Relaxed structures from a DFT study of B on C's site in C (Fd-3m)

They can include metastable forms and reference structures, such as a clean host or a free molecule. Learned potentials proposed many of the starting structures, and made any amorphous part.

A periodic cell (BC127, charge -1), relaxed in r2SCAN with forces of up to 0.18 eV/Å left:
128
Lattice="7.1195 -7.1195 0 7.1195 0 7.1195 0 -7.1195 7.1195" pbc="T T T"
C 4.891 -4 1.332
C 3.119 -2.228 1.33
C 6.652 -5.762 1.356
C 1.357 -0.466 1.355
C 7.573 -8.456 2.228
C 5.779 -6.665 2.228
C 4.002 -4.894 2.225
C 2.224 -3.114 2.224
C 6.676 -7.563 3.112
C 4.89 -5.787 3.118
C 8.453 -5.785 3.111
C 3.114 -4.005 3.113
C 6.678 -4.001 3.118
C 1.332 -2.228 3.117
C 4.895 -2.223 3.114
C 3.119 -0.442 3.118
C 7.566 -10.233 4.003
C 5.785 -8.453 4.004
C 9.343 -8.455 4.005
C 4.003 -6.672 4.004
C 7.563 -6.673 4.003
C 2.224 -4.894 4.004
C 5.782 -4.894 4.004
C 4.002 -3.114 4.003
C 6.675 -9.345 4.894
C 4.895 -7.564 4.893
C 8.455 -7.563 4.894
C 3.119 -5.787 4.891
C 6.675 -5.784 4.894
C 10.235 -5.783 4.894
C 1.332 -4 4.889
C 4.895 -4.005 4.894
C 8.455 -4.005 4.893
C 3.114 -2.224 4.895
C 6.677 -2.229 4.89
C 4.892 -0.441 4.89
C 7.572 -12.009 5.779
C 5.785 -10.235 5.786
C 9.343 -10.234 5.783
C 4.002 -8.452 5.785
C 7.563 -8.454 5.783
C 11.122 -8.455 5.783
C 2.228 -6.665 5.78
C 5.783 -6.674 5.784
C 9.344 -6.674 5.784
C 4.004 -4.893 5.783
C 7.563 -4.894 5.784
C 5.782 -3.115 5.784
C 6.676 -11.128 6.675
C 4.895 -9.343 6.673
C 8.455 -9.344 6.673
C 3.112 -7.563 6.675
C 6.674 -7.564 6.674
C 10.236 -7.563 6.674
C 1.358 -5.761 6.651
C 4.894 -5.784 6.674
C 8.455 -5.784 6.673
C 12.018 -5.784 6.675
C 3.119 -4.001 6.677
C 6.675 -4.003 6.674
C 10.234 -4.004 6.674
C 4.891 -2.228 6.677
C 8.454 -2.222 6.674
C 6.653 -0.466 6.65
B 7.562 -13.793 7.563
C 5.779 -12.009 7.574
C 9.347 -12.011 7.555
C 4.004 -10.234 7.566
C 7.563 -10.236 7.563
C 11.123 -10.234 7.561
C 2.228 -8.458 7.572
C 5.783 -8.454 7.564
C 9.343 -8.454 7.563
C 12.899 -8.457 7.554
C 4.002 -6.675 7.564
C 7.563 -6.674 7.564
C 11.126 -6.674 7.564
C 5.783 -4.894 7.563
C 9.343 -4.895 7.564
C 7.563 -3.112 7.564
C 8.454 -11.127 8.452
C 6.675 -9.345 8.453
C 10.235 -9.344 8.453
C 4.895 -7.564 8.454
C 8.455 -7.565 8.454
C 12.018 -7.563 8.452
C 3.112 -5.786 8.454
C 6.675 -5.784 8.454
C 10.236 -5.785 8.454
C 4.895 -4.005 8.454
C 8.455 -4.004 8.453
C 6.676 -2.221 8.452
C 9.346 -13.804 9.348
C 7.553 -12.009 9.347
C 11.122 -12.016 9.342
C 5.782 -10.233 9.345
C 9.341 -10.235 9.341
C 12.905 -10.232 9.341
C 4.003 -8.455 9.344
C 7.563 -8.454 9.344
C 11.124 -8.453 9.342
C 5.783 -6.674 9.344
C 9.343 -6.674 9.343
C 7.564 -4.894 9.343
C 10.235 -11.124 10.232
C 8.455 -9.344 10.234
C 12.016 -9.343 10.233
C 6.675 -7.564 10.234
C 10.236 -7.564 10.234
C 4.895 -5.784 10.234
C 8.455 -5.784 10.234
C 6.675 -4.004 10.233
C 11.123 -13.796 11.124
C 9.342 -12.015 11.122
C 12.904 -12.015 11.124
C 7.561 -10.234 11.123
C 11.123 -10.233 11.123
C 5.783 -8.454 11.123
C 9.342 -8.453 11.124
C 7.564 -6.674 11.124
C 12.016 -11.124 12.014
C 10.235 -9.343 12.014
C 8.454 -7.563 12.016
C 6.677 -5.785 12.015
C 12.899 -13.802 12.899
C 11.124 -12.014 12.905
C 9.342 -10.233 12.904
C 7.553 -8.458 12.898

A periodic cell (BC127, charge +1), relaxed in r2SCAN with forces of up to 0.13 eV/Å left:
128
Lattice="7.1195 -7.1195 0 7.1195 0 7.1195 0 -7.1195 7.1195" pbc="T T T"
C 4.886 -3.995 1.338
C 3.119 -2.224 1.337
C 6.633 -5.758 1.361
C 1.353 -0.464 1.361
C 7.581 -8.455 2.233
C 5.789 -6.664 2.231
C 4.011 -4.891 2.228
C 2.232 -3.111 2.229
C 6.675 -7.559 3.117
C 4.886 -5.781 3.124
C 8.454 -5.783 3.115
C 3.111 -4.001 3.118
C 6.67 -4 3.119
C 1.331 -2.225 3.123
C 4.893 -2.221 3.119
C 3.119 -0.439 3.122
C 7.573 -10.23 4.008
C 9.352 -8.451 4.008
C 5.793 -8.449 4.007
C 4.012 -6.67 4.007
C 7.572 -6.671 4.006
C 2.232 -4.891 4.008
C 5.793 -4.891 4.008
C 4.012 -3.111 4.008
C 6.675 -9.34 4.899
C 4.896 -7.56 4.898
C 8.455 -7.561 4.897
C 3.119 -5.782 4.895
C 6.676 -5.781 4.898
C 10.234 -5.781 4.897
C 1.331 -3.997 4.894
C 4.893 -4.001 4.898
C 8.454 -4 4.898
C 3.112 -2.222 4.898
C 6.67 -2.223 4.896
C 4.886 -0.441 4.893
C 7.581 -12.006 5.784
C 5.793 -10.232 5.789
C 9.352 -10.23 5.787
C 7.572 -8.451 5.788
C 11.13 -8.451 5.788
C 4.014 -8.45 5.789
C 2.242 -6.662 5.784
C 5.792 -6.67 5.788
C 9.35 -6.671 5.788
C 4.014 -4.89 5.788
C 7.571 -4.891 5.788
C 5.793 -3.11 5.789
C 6.675 -11.122 6.679
C 4.896 -9.34 6.679
C 8.454 -9.341 6.678
C 3.114 -7.559 6.68
C 6.676 -7.561 6.678
C 10.232 -7.561 6.678
C 1.353 -5.759 6.655
C 4.896 -5.781 6.678
C 8.454 -5.78 6.678
C 12.01 -5.781 6.678
C 3.118 -3.998 6.68
C 6.676 -4 6.679
C 10.234 -4 6.678
C 4.886 -2.227 6.678
C 8.454 -2.217 6.681
C 6.633 -0.465 6.655
B 7.591 -13.79 7.569
C 5.789 -12.008 7.574
C 9.362 -12.005 7.561
C 4.013 -10.232 7.569
C 7.572 -10.232 7.568
C 11.132 -10.229 7.567
C 2.243 -8.456 7.576
C 5.792 -8.451 7.568
C 9.35 -8.451 7.568
C 12.908 -8.453 7.562
C 4.014 -6.67 7.568
C 7.571 -6.67 7.568
C 11.131 -6.671 7.568
C 5.792 -4.89 7.568
C 9.35 -4.89 7.568
C 7.572 -3.108 7.569
C 8.454 -11.124 8.455
C 6.676 -9.341 8.458
C 10.234 -9.342 8.457
C 4.896 -7.561 8.459
C 8.455 -7.561 8.458
C 12.01 -7.561 8.457
C 3.114 -5.782 8.457
C 6.675 -5.78 8.458
C 10.231 -5.781 8.458
C 4.896 -4 8.458
C 8.454 -4 8.458
C 6.675 -2.219 8.457
C 7.575 -12.013 9.345
C 11.133 -12.01 9.348
C 5.793 -10.231 9.348
C 9.352 -10.231 9.348
C 12.912 -10.228 9.347
C 4.014 -8.451 9.349
C 7.571 -8.451 9.348
C 11.131 -8.45 9.347
C 5.792 -6.671 9.349
C 9.35 -6.671 9.349
C 7.571 -4.89 9.349
C 9.361 -13.798 9.352
C 10.234 -11.122 10.237
C 8.454 -9.341 10.238
C 12.015 -9.34 10.238
C 6.676 -7.56 10.239
C 10.234 -7.561 10.239
C 4.895 -5.781 10.238
C 8.454 -5.781 10.238
C 6.674 -4.001 10.238
C 11.132 -13.791 11.129
C 9.352 -12.011 11.127
C 12.912 -12.011 11.13
C 7.575 -10.23 11.128
C 11.132 -10.231 11.128
C 5.793 -8.45 11.129
C 9.352 -8.45 11.129
C 7.572 -6.67 11.131
C 12.015 -11.12 12.018
C 10.235 -9.339 12.019
C 8.454 -7.558 12.021
C 6.675 -5.782 12.02
C 12.908 -13.796 12.905
C 11.131 -12.011 12.908
C 9.352 -10.229 12.908
C 7.575 -8.448 12.91

A periodic cell (BC127, net moment 1 μB), relaxed in r2SCAN with forces of up to 0.17 eV/Å left:
128
Lattice="7.1195 -7.1195 0 7.1195 0 7.1195 0 -7.1195 7.1195" pbc="T T T"
C 4.885 -3.998 1.335
C 3.116 -2.227 1.332
C 6.638 -5.759 1.357
C 1.352 -0.465 1.356
C 7.573 -8.455 2.229
C 5.779 -6.664 2.228
C 4.002 -4.891 2.226
C 2.224 -3.112 2.225
C 6.671 -7.56 3.112
C 4.884 -5.783 3.12
C 8.449 -5.784 3.111
C 3.108 -4.001 3.115
C 6.669 -3.999 3.118
C 1.327 -2.226 3.118
C 4.89 -2.221 3.115
C 3.115 -0.44 3.118
C 7.566 -10.232 4.005
C 5.785 -8.451 4.003
C 9.343 -8.452 4.005
C 4.004 -6.671 4.004
C 7.563 -6.672 4.003
C 2.224 -4.892 4.005
C 5.783 -4.892 4.005
C 4.003 -3.112 4.005
C 6.671 -9.342 4.894
C 4.892 -7.562 4.894
C 8.45 -7.561 4.894
C 3.116 -5.784 4.891
C 6.671 -5.782 4.894
C 10.23 -5.782 4.894
C 1.328 -3.999 4.891
C 4.89 -4.002 4.895
C 8.451 -4.003 4.894
C 3.109 -2.222 4.895
C 6.67 -2.226 4.891
C 4.885 -0.441 4.89
C 7.573 -12.008 5.78
C 5.785 -10.233 5.785
C 9.343 -10.231 5.784
C 4.004 -8.451 5.785
C 7.563 -8.452 5.784
C 11.122 -8.452 5.784
C 2.232 -6.664 5.779
C 5.783 -6.672 5.784
C 9.342 -6.672 5.784
C 4.005 -4.891 5.784
C 7.563 -4.892 5.784
C 5.783 -3.112 5.785
C 6.672 -11.124 6.676
C 4.892 -9.342 6.674
C 8.45 -9.342 6.675
C 3.11 -7.561 6.675
C 6.671 -7.562 6.674
C 10.229 -7.562 6.675
C 1.352 -5.76 6.651
C 4.891 -5.782 6.675
C 8.451 -5.782 6.674
C 12.009 -5.783 6.676
C 3.114 -3.999 6.677
C 6.672 -4.001 6.675
C 10.23 -4.002 6.674
C 4.884 -2.226 6.676
C 8.451 -2.22 6.676
C 6.638 -0.466 6.651
B 7.576 -13.793 7.562
C 5.78 -12.008 7.571
C 9.35 -12.008 7.556
C 4.005 -10.233 7.565
C 7.563 -10.233 7.564
C 11.123 -10.231 7.563
C 2.232 -8.458 7.572
C 5.783 -8.452 7.564
C 9.342 -8.452 7.564
C 12.899 -8.454 7.557
C 4.004 -6.672 7.564
C 7.562 -6.671 7.565
C 11.123 -6.672 7.565
C 5.783 -4.891 7.564
C 9.342 -4.892 7.565
C 7.564 -3.11 7.564
C 8.45 -11.125 8.452
C 6.672 -9.342 8.454
C 10.23 -9.342 8.453
C 4.891 -7.562 8.454
C 8.451 -7.562 8.454
C 12.009 -7.561 8.453
C 3.109 -5.784 8.453
C 6.67 -5.781 8.455
C 10.229 -5.782 8.455
C 4.891 -4.002 8.455
C 8.45 -4.001 8.454
C 6.672 -2.219 8.453
C 9.349 -13.801 9.349
C 7.561 -12.011 9.344
C 11.123 -12.013 9.343
C 5.783 -10.231 9.345
C 9.343 -10.233 9.342
C 12.904 -10.23 9.343
C 4.004 -8.452 9.345
C 7.563 -8.452 9.344
C 11.123 -8.451 9.343
C 5.783 -6.672 9.345
C 9.342 -6.672 9.345
C 7.563 -4.892 9.344
C 10.23 -11.123 10.233
C 8.451 -9.342 10.234
C 12.011 -9.341 10.233
C 6.671 -7.562 10.235
C 10.231 -7.562 10.234
C 4.891 -5.782 10.234
C 8.45 -5.782 10.235
C 6.671 -4.002 10.234
C 11.123 -13.793 11.125
C 9.343 -12.013 11.122
C 12.904 -12.013 11.126
C 7.565 -10.232 11.123
C 11.124 -10.232 11.123
C 5.784 -8.451 11.125
C 9.343 -8.451 11.124
C 7.564 -6.672 11.126
C 12.011 -11.122 12.015
C 10.231 -9.341 12.014
C 8.451 -7.56 12.017
C 6.672 -5.784 12.016
C 12.899 -13.799 12.901
C 11.123 -12.013 12.905
C 9.343 -10.231 12.904
C 7.561 -8.454 12.902

A periodic cell (BC279, charge -1), relaxed in r2SCAN:
280
Lattice="0 -7.1195 10.6792 -7.1195 -10.6792 0 10.6792 0 -7.1195" pbc="T T T"
B 4.005 -10.235 -6.674
C 9.34 -1.34 -6.684
C 3.093 -9.322 -5.764
C 4.893 -7.566 -5.786
C 6.674 -5.785 -5.785
C 8.454 -4.005 -5.785
C 8.456 -0.444 -5.786
C 2.22 -10.225 -4.89
C 3.996 -8.449 -4.89
C 5.783 -6.676 -4.896
C 7.564 -4.895 -4.895
C 5.785 -3.115 -4.895
C 9.346 -3.113 -4.896
C 7.566 -1.334 -4.896
C 3.115 -11.123 -4.006
C 1.328 -9.347 -3.999
C 4.893 -9.345 -4.007
C 3.117 -7.558 -3.999
C 6.673 -7.565 -4.005
C 4.894 -5.784 -4.005
C 6.674 -4.005 -4.005
C 4.894 -2.225 -4.005
C 8.455 -2.224 -4.005
C 6.674 -0.445 -4.005
C 2.226 -12.013 -3.116
C 0.442 -10.233 -3.111
C 4.005 -10.234 -3.117
C 2.224 -8.453 -3.114
C 5.783 -8.456 -3.116
C 0.446 -6.674 -3.115
C 4.003 -6.671 -3.111
C 7.564 -6.675 -3.116
C 2.225 -4.894 -3.114
C 5.785 -4.895 -3.115
C 4.005 -3.114 -3.114
C 7.565 -3.115 -3.115
C 5.785 -1.335 -3.115
C 3.114 -12.904 -2.225
C -2.225 -11.124 -2.225
C 1.334 -11.124 -2.224
C 4.894 -11.124 -2.226
C -0.447 -9.345 -2.223
C 3.114 -9.344 -2.226
C 1.335 -7.564 -2.224
C 4.893 -7.563 -2.225
C -0.445 -5.784 -2.225
C 3.115 -5.782 -2.223
C 6.674 -5.785 -2.225
C 1.335 -4.004 -2.225
C 4.894 -4.004 -2.225
C 8.454 -4.005 -2.225
C 3.114 -2.224 -2.224
C 6.674 -2.225 -2.225
C 2.226 -13.794 -1.335
C 0.445 -12.014 -1.335
C 4.006 -12.013 -1.336
C -1.335 -10.233 -1.334
C 2.225 -10.234 -1.335
C 5.784 -10.235 -1.336
C -3.113 -8.453 -1.336
C 0.444 -8.454 -1.334
C 4.004 -8.455 -1.336
C 7.564 -8.455 -1.336
C -1.334 -6.674 -1.335
C 2.225 -6.674 -1.334
C 5.784 -6.675 -1.336
C 0.445 -4.894 -1.335
C 4.004 -4.894 -1.334
C 7.565 -4.895 -1.335
C 2.224 -3.113 -1.333
C 5.785 -3.115 -1.335
C 4.003 -1.334 -1.334
C 3.115 -14.684 -0.445
C 1.334 -12.904 -0.445
C 4.894 -12.902 -0.447
C -4.007 -11.123 -0.443
C -0.446 -11.124 -0.445
C 3.114 -11.124 -0.446
C -2.226 -9.344 -0.445
C 1.334 -9.344 -0.445
C 4.894 -9.344 -0.445
C -3.999 -7.558 -0.443
C -0.445 -7.564 -0.445
C 3.114 -7.564 -0.445
C 6.672 -7.564 -0.447
C -2.224 -5.783 -0.445
C 1.335 -5.784 -0.445
C 4.894 -5.784 -0.445
C 8.454 -5.785 -0.445
C -0.445 -4.003 -0.445
C 3.115 -4.005 -0.444
C 6.674 -4.005 -0.445
C 1.334 -2.223 -0.444
C 4.894 -2.225 -0.444
C 0.446 -13.795 0.445
C 4.006 -13.791 0.441
C -1.335 -12.014 0.446
C 2.225 -12.014 0.445
C 5.785 -12.013 0.444
C -3.116 -10.234 0.445
C 0.445 -10.234 0.445
C 4.005 -10.235 0.444
C -1.335 -8.455 0.445
C 2.225 -8.454 0.445
C 5.784 -8.455 0.444
C -4.889 -8.45 0.436
C -3.111 -6.671 0.444
C 0.445 -6.674 0.445
C 4.005 -6.675 0.445
C 7.561 -6.676 0.442
C -1.333 -4.894 0.444
C 2.225 -4.894 0.446
C 5.786 -4.896 0.446
C 9.346 -4.896 0.447
C 0.445 -3.113 0.445
C 4.009 -3.119 0.447
C 2.23 -1.34 0.454
C 1.335 -14.684 1.336
C -3.998 -12.91 1.332
C -0.445 -12.904 1.335
C 3.114 -12.904 1.335
C -2.226 -11.124 1.335
C 1.334 -11.124 1.335
C 4.894 -11.124 1.335
C -4.007 -9.346 1.334
C -0.446 -9.344 1.335
C 3.114 -9.344 1.335
C 6.674 -9.344 1.335
C -2.225 -7.564 1.335
C 1.335 -7.564 1.335
C 4.894 -7.564 1.335
C 8.448 -7.562 1.328
C -0.445 -5.784 1.335
C 3.115 -5.784 1.335
C 6.674 -5.785 1.334
C 10.235 -5.786 1.336
C 1.335 -4.003 1.335
C 4.896 -4.006 1.335
C -0.444 -2.223 1.334
C -5.763 -11.146 1.356
C 4.014 -15.569 2.219
C -1.334 -13.795 2.225
C 2.226 -13.796 2.226
C -6.665 -12.019 2.23
C -3.113 -12.016 2.226
C 0.445 -12.014 2.225
C 4.005 -12.015 2.225
C -4.89 -10.244 2.23
C -1.335 -10.235 2.224
C 2.225 -10.234 2.225
C 5.784 -10.235 2.224
C -3.116 -8.456 2.224
C 0.445 -8.454 2.225
C 4.005 -8.455 2.225
C 7.564 -8.456 2.223
C -1.335 -6.674 2.225
C 2.225 -6.675 2.225
C 5.785 -6.676 2.225
C 9.339 -6.684 2.22
C 0.446 -4.894 2.225
C 4.006 -4.896 2.225
C 7.566 -4.897 2.226
C 2.227 -3.116 2.226
C 1.336 -16.465 3.116
C -0.445 -14.684 3.115
C 3.115 -14.686 3.116
C -5.787 -12.911 3.121
C -2.224 -12.903 3.115
C 1.334 -12.904 3.115
C 4.894 -12.905 3.115
C -3.998 -11.121 3.121
C -0.446 -11.124 3.115
C 3.114 -11.124 3.114
C 6.672 -11.126 3.115
C 8.448 -9.35 3.117
C -2.225 -9.344 3.115
C 1.334 -9.344 3.115
C 4.894 -9.345 3.115
C -0.446 -7.564 3.115
C 3.115 -7.564 3.115
C 6.675 -7.565 3.115
C -2.226 -5.784 3.115
C 1.335 -5.784 3.115
C 4.895 -5.785 3.115
C -0.445 -4.005 3.115
C 3.115 -4.005 3.115
C -1.334 -15.574 4.005
C 2.22 -15.569 4.014
C -3.114 -13.794 4.004
C 0.442 -13.791 4.005
C 4.005 -13.795 4.004
C -4.893 -12.015 4.005
C -1.334 -12.014 4.006
C 2.225 -12.014 4.005
C 5.784 -12.015 4.003
C -3.111 -10.235 4.008
C 0.445 -10.234 4.005
C 4.005 -10.235 4.005
C 7.561 -10.238 4.003
C -1.335 -8.455 4.005
C 2.225 -8.455 4.005
C 5.785 -8.454 4.004
C 0.445 -6.675 4.005
C 4.006 -6.675 4.005
C 7.566 -6.674 4.004
C -1.334 -4.895 4.005
C 2.226 -4.896 4.005
C 0.447 -3.119 4.008
C -0.444 -16.464 4.894
C -2.225 -14.683 4.894
C 1.328 -14.677 4.892
C -4.005 -12.903 4.895
C -0.446 -12.903 4.894
C 3.114 -12.905 4.895
C -2.224 -11.123 4.895
C 1.334 -11.125 4.894
C 4.894 -11.124 4.895
C -4.005 -9.344 4.895
C -0.445 -9.344 4.895
C 3.114 -9.344 4.895
C 6.674 -9.344 4.894
C -2.226 -7.564 4.895
C 1.335 -7.564 4.895
C 4.895 -7.565 4.895
C -0.446 -5.785 4.895
C 3.115 -5.785 4.895
C 1.334 -4.007 4.896
C -3.113 -15.574 5.784
C 0.444 -15.573 5.785
C -4.894 -13.794 5.784
C -1.335 -13.793 5.784
C 2.224 -13.793 5.786
C -3.114 -12.014 5.785
C 0.444 -12.014 5.784
C 4.005 -12.014 5.784
C -1.334 -10.236 5.785
C 2.225 -10.235 5.785
C 0.445 -8.454 5.785
C 4.005 -8.454 5.785
C -1.334 -6.675 5.784
C 2.225 -6.675 5.785
C 5.786 -6.673 5.784
C 0.446 -4.896 5.785
C -2.224 -16.464 6.673
C -4.005 -14.684 6.674
C -0.446 -14.684 6.674
C -2.226 -12.905 6.675
C 1.335 -12.903 6.674
C -4.005 -11.123 6.674
C -0.445 -11.125 6.673
C 3.115 -11.124 6.675
C -2.225 -9.344 6.674
C 1.334 -9.344 6.674
C -0.446 -7.565 6.675
C 3.115 -7.564 6.674
C 1.334 -5.785 6.676
C -3.111 -17.353 7.561
C -4.893 -15.573 7.563
C -1.334 -15.573 7.564
C -3.115 -13.794 7.565
C -1.335 -12.015 7.564
C -3.114 -10.234 7.564
C 0.444 -10.238 7.562
C -1.336 -8.456 7.563
C 2.224 -8.453 7.566
C 0.446 -6.675 7.566
C -3.999 -16.466 8.448
C -5.787 -14.678 8.448
C -0.443 -9.35 8.448
C -2.225 -14.684 8.454
C -4.005 -12.903 8.454
C -2.225 -11.124 8.454
C 1.333 -7.563 8.457
C -4.889 -17.344 9.34
C -4.893 -13.793 9.343
C -3.114 -12.014 9.343
C -1.336 -10.235 9.343
C 0.436 -8.46 9.34
C -5.764 -16.442 10.213
C -0.467 -7.586 10.212

A periodic cell (BC279, charge +1), relaxed in r2SCAN:
280
Lattice="0 -7.1195 10.6792 -7.1195 -10.6792 0 10.6792 0 -7.1195" pbc="T T T"
B 3.985 -10.232 -6.676
C 9.328 -1.339 -6.685
C 3.095 -9.323 -5.759
C 4.893 -7.566 -5.783
C 6.672 -5.784 -5.784
C 8.451 -4.003 -5.786
C 8.454 -0.443 -5.786
C 2.209 -10.224 -4.889
C 3.989 -8.447 -4.887
C 5.778 -6.675 -4.894
C 7.559 -4.894 -4.895
C 5.778 -3.113 -4.895
C 9.338 -3.112 -4.898
C 7.557 -1.333 -4.897
C 3.114 -11.121 -4.007
C 1.327 -9.345 -3.997
C 4.892 -9.345 -4.005
C 3.114 -7.557 -3.996
C 6.672 -7.564 -4.004
C 4.893 -5.782 -4.003
C 6.673 -4.002 -4.005
C 4.891 -2.224 -4.005
C 8.454 -2.221 -4.007
C 6.673 -0.444 -4.005
C 2.218 -12.011 -3.116
C 0.434 -10.232 -3.111
C 3.998 -10.233 -3.116
C 2.217 -8.452 -3.111
C 5.777 -8.455 -3.115
C 0.44 -6.674 -3.114
C 3.998 -6.669 -3.11
C 7.558 -6.673 -3.114
C 2.219 -4.894 -3.113
C 5.78 -4.892 -3.115
C 3.999 -3.114 -3.114
C 7.559 -3.112 -3.116
C 5.779 -1.334 -3.116
C 3.113 -12.903 -2.226
C -2.225 -11.125 -2.225
C 1.332 -11.123 -2.224
C 4.893 -11.125 -2.225
C -0.449 -9.345 -2.221
C 3.112 -9.344 -2.223
C 1.332 -7.563 -2.221
C 4.891 -7.563 -2.224
C -0.447 -5.784 -2.225
C 3.113 -5.78 -2.22
C 6.671 -5.783 -2.224
C 1.332 -4.004 -2.226
C 4.893 -4.003 -2.224
C 8.453 -4.002 -2.226
C 3.112 -2.224 -2.224
C 6.673 -2.224 -2.225
C 2.219 -13.794 -1.335
C 0.44 -12.015 -1.335
C 3.998 -12.014 -1.336
C -1.343 -10.234 -1.333
C 2.219 -10.234 -1.334
C 5.778 -10.235 -1.335
C -3.119 -8.454 -1.335
C 0.438 -8.454 -1.333
C 3.998 -8.454 -1.334
C 7.557 -8.455 -1.336
C -1.34 -6.674 -1.334
C 2.219 -6.672 -1.333
C 5.777 -6.674 -1.335
C 0.44 -4.894 -1.335
C 3.999 -4.891 -1.332
C 7.559 -4.893 -1.336
C 2.217 -3.113 -1.335
C 5.78 -3.114 -1.335
C 3.998 -1.333 -1.335
C 3.113 -14.685 -0.444
C 1.333 -12.906 -0.444
C 4.893 -12.904 -0.446
C -4.004 -11.124 -0.444
C -0.446 -11.125 -0.444
C 3.112 -11.126 -0.444
C -2.226 -9.345 -0.443
C 1.332 -9.345 -0.444
C 4.891 -9.345 -0.445
C -3.997 -7.558 -0.443
C -0.447 -7.564 -0.443
C 3.112 -7.564 -0.444
C 6.67 -7.564 -0.447
C -2.224 -5.782 -0.445
C 1.332 -5.783 -0.444
C 4.893 -5.783 -0.444
C 8.451 -5.785 -0.445
C -0.447 -4.003 -0.446
C 3.112 -4.002 -0.443
C 6.673 -4.005 -0.444
C 1.333 -2.222 -0.445
C 4.895 -2.225 -0.445
C 0.44 -13.796 0.446
C 3.999 -13.794 0.444
C -1.34 -12.014 0.445
C 2.219 -12.016 0.446
C 5.778 -12.016 0.445
C -3.122 -10.234 0.446
C 0.439 -10.235 0.446
C 3.999 -10.236 0.445
C -4.896 -8.451 0.438
C -1.341 -8.455 0.446
C 2.219 -8.454 0.446
C 5.778 -8.455 0.444
C -3.117 -6.672 0.446
C 0.439 -6.674 0.446
C 3.999 -6.673 0.446
C 7.555 -6.676 0.441
C -1.34 -4.893 0.445
C 2.219 -4.893 0.445
C 5.779 -4.895 0.446
C 9.338 -4.897 0.446
C 0.439 -3.112 0.443
C 4.003 -3.115 0.446
C 2.221 -1.336 0.452
C 1.335 -14.687 1.337
C -3.998 -12.909 1.334
C -0.446 -12.906 1.336
C 3.113 -12.907 1.336
C -2.225 -11.125 1.336
C 1.333 -11.125 1.335
C 4.891 -11.126 1.335
C -4.004 -9.345 1.336
C -0.446 -9.344 1.336
C 3.112 -9.345 1.335
C 6.67 -9.346 1.333
C -2.225 -7.563 1.336
C 1.332 -7.564 1.335
C 4.892 -7.564 1.334
C 8.447 -7.564 1.329
C -0.447 -5.783 1.335
C 3.112 -5.783 1.335
C 6.673 -5.786 1.335
C 10.234 -5.788 1.338
C 1.333 -4.002 1.335
C 4.895 -4.006 1.335
C -0.446 -2.22 1.331
C -5.752 -11.145 1.357
C 4.002 -15.576 2.226
C -1.34 -13.795 2.225
C 2.219 -13.797 2.227
C -6.679 -12.012 2.223
C -3.12 -12.014 2.226
C 0.44 -12.015 2.225
C 3.999 -12.017 2.226
C -4.898 -10.241 2.229
C -1.34 -10.235 2.225
C 2.22 -10.235 2.225
C 5.778 -10.237 2.224
C -3.121 -8.455 2.225
C 0.44 -8.454 2.226
C 3.999 -8.454 2.224
C 7.555 -8.457 2.222
C -1.34 -6.673 2.226
C 2.219 -6.674 2.225
C 5.778 -6.675 2.224
C 9.329 -6.684 2.219
C 0.439 -4.892 2.224
C 3.999 -4.894 2.225
C 7.558 -4.897 2.226
C 2.219 -3.112 2.224
C 1.336 -16.467 3.116
C -0.446 -14.686 3.115
C 3.115 -14.689 3.119
C -5.786 -12.906 3.118
C -2.223 -12.905 3.115
C 1.333 -12.906 3.116
C 4.892 -12.907 3.116
C -3.997 -11.123 3.122
C -0.446 -11.126 3.115
C 3.112 -11.125 3.115
C 6.669 -11.127 3.115
C -2.225 -9.344 3.116
C 1.333 -9.345 3.115
C 4.891 -9.345 3.114
C 8.446 -9.35 3.115
C -0.447 -7.564 3.115
C 3.112 -7.563 3.114
C 6.672 -7.565 3.114
C -2.227 -5.783 3.115
C 1.332 -5.783 3.114
C 4.893 -5.785 3.115
C -0.447 -4.002 3.113
C 3.114 -4.004 3.115
C -1.341 -15.574 4.004
C 2.21 -15.57 4.014
C -3.121 -13.792 4.003
C 0.436 -13.793 4.005
C 3.998 -13.797 4.007
C -4.901 -12.014 4.003
C -1.342 -12.014 4.005
C 2.22 -12.016 4.005
C 5.777 -12.017 4.005
C -3.118 -10.234 4.007
C 0.44 -10.236 4.004
C 3.999 -10.235 4.004
C 7.553 -10.238 4.002
C -1.34 -8.454 4.005
C 2.22 -8.454 4.004
C 5.778 -8.455 4.004
C 0.44 -6.673 4.004
C 3.998 -6.674 4.004
C 7.557 -6.675 4.004
C -1.341 -4.893 4.004
C 2.219 -4.893 4.004
C 0.439 -3.115 4.005
C -0.446 -16.464 4.895
C -2.226 -14.684 4.894
C 1.329 -14.68 4.895
C -4.006 -12.904 4.896
C -0.448 -12.905 4.893
C 3.112 -12.905 4.896
C -2.225 -11.125 4.896
C 1.333 -11.125 4.895
C 4.892 -11.124 4.895
C -4.007 -9.344 4.895
C -0.446 -9.345 4.894
C 3.113 -9.344 4.894
C 6.672 -9.344 4.893
C -2.228 -7.564 4.894
C 1.333 -7.564 4.894
C 4.893 -7.564 4.894
C -0.448 -5.783 4.894
C 3.112 -5.784 4.895
C 1.333 -4.005 4.896
C -3.12 -15.574 5.783
C 0.436 -15.572 5.786
C -4.901 -13.795 5.784
C -1.342 -13.794 5.784
C 2.217 -13.792 5.787
C -3.12 -12.015 5.785
C 0.438 -12.017 5.782
C 3.999 -12.014 5.785
C -1.34 -10.236 5.784
C 2.221 -10.235 5.783
C 0.44 -8.454 5.784
C 3.999 -8.454 5.783
C -1.341 -6.674 5.784
C 2.219 -6.674 5.784
C 5.779 -6.674 5.783
C 0.438 -4.895 5.785
C -2.224 -16.463 6.673
C -4.006 -14.685 6.674
C -0.447 -14.683 6.676
C -2.228 -12.906 6.675
C 1.332 -12.902 6.676
C -4.008 -11.126 6.674
C -0.446 -11.127 6.672
C 3.112 -11.124 6.675
C -2.228 -9.345 6.672
C 1.333 -9.345 6.673
C -0.448 -7.564 6.673
C 3.113 -7.564 6.674
C 1.333 -5.785 6.675
C -3.117 -17.353 7.56
C -4.901 -15.575 7.565
C -1.34 -15.573 7.565
C -3.122 -13.796 7.566
C -1.341 -12.016 7.563
C -3.121 -10.236 7.563
C 0.438 -10.238 7.559
C -1.343 -8.456 7.561
C 2.218 -8.454 7.564
C 0.439 -6.676 7.565
C -3.996 -16.466 8.448
C -0.447 -9.351 8.446
C -5.786 -14.683 8.452
C -2.224 -14.684 8.455
C -4.007 -12.905 8.455
C -2.228 -11.126 8.453
C 1.333 -7.564 8.455
C -4.896 -17.346 9.339
C -4.901 -13.797 9.345
C -3.121 -12.016 9.344
C -1.343 -10.237 9.342
C 0.429 -8.461 9.336
C -5.751 -16.444 10.214
C -0.465 -7.588 10.211
